Trigonal In4Se3 from first principles

This crystal was built from Bi4Se3 (R-3m) by replacing Bi by In.

The geometry is from rev-vdW-DF2 (VASP, 450 eV cutoff) under symmetry constraints.

Computing times, on virtual CPUs of a shared server
Method | k-points | One run
rev-vdW-DF2 (VASP) | 9×9×9 | 3.8 min on 2 CPUs
SCAN (VASP) | 9×9×9 | 9.2 min on 4 CPUs
One run is the wall time to compute the 7-atom cell from scratch, at fixed geometry with those k-points, plus any analysis of its bands, orbitals and charges, which differs between methods.

The density of states is a broadened average over interpolated bands, and can be 20% or more from the value at the Fermi level itself.

The crystal is trigonal (R-3m). Its primitive cell in extended XYZ format, in Å:
7
Lattice="-2.0689 3.5834 0 2.0689 3.5834 0 2.0689 -1.1945 -12.5581" pbc="T T T"
Se 0 0 0
Se 2.069 1.194 -8.932
Se 0 4.778 -3.626
In 0 2.389 -1.718
In 2.069 3.583 -10.841
In 0 2.389 -7.338
In 2.069 3.583 -5.221

Method | Formation energy (eV/atom) | Volume per atom (Å³) | Density of states at E_F (states/eV per atom)
rev-vdW-DF2 | −0.408 | 26.60 | 0.44

It has no band gap in rev-vdW-DF2, and the states at the Fermi level are mainly Se p and In s.

A sample of this composition has been made, with a cell that fits Pnnm (Liu et al., 2008).